Relaxed structures: HgAl2Te4

In HgAl2Te4, a fraction x of the Al atoms was replaced by In. Every composition used one cell of 14 atoms with 4 of these sites, and the atoms and the lattice relaxed.

HgAl2Te4 (C2), relaxed in PBEsol (GPAW):
{"group": "C2", "cell": {"a": 8.664, "b": 11.781, "c": 6.129, "beta": 134.97}, "sites": [["Al", "2a", 0, 0.5001, 0], ["Al", "2b", 0, 0.25, 0.5], ["Hg", "2a", 0, 0.9999, 0], ["Te", "4c", 0.2212, 0.64, 0.4729], ["Te", "4c", 0.2487, 0.86, 0.9699]]}

HgAlInTe4 (C2), relaxed in PBEsol (GPAW):
{"group": "C2", "cell": {"a": 8.66, "b": 12.205, "c": 6.125, "beta": 134.95}, "sites": [["Al", "2a", 0, 0.5002, 0], ["Hg", "2a", 0, 0.9999, 0], ["In", "2b", 0, 0.2499, 0.5], ["Te", "4c", 0.2057, 0.6346, 0.4722], ["Te", "4c", 0.2343, 0.8654, 0.9402]]}

HgIn2Te4 (C2), relaxed in PBEsol (GPAW):
{"group": "C2", "cell": {"a": 8.802, "b": 12.353, "c": 6.227, "beta": 134.95}, "sites": [["Hg", "2a", 0, 0, 0], ["In", "2a", 0, 0.5001, 0], ["In", "2b", 0, 0.2499, 0.5], ["Te", "4c", 0.2182, 0.6401, 0.4961], ["Te", "4c", 0.2227, 0.8599, 0.9413]]}
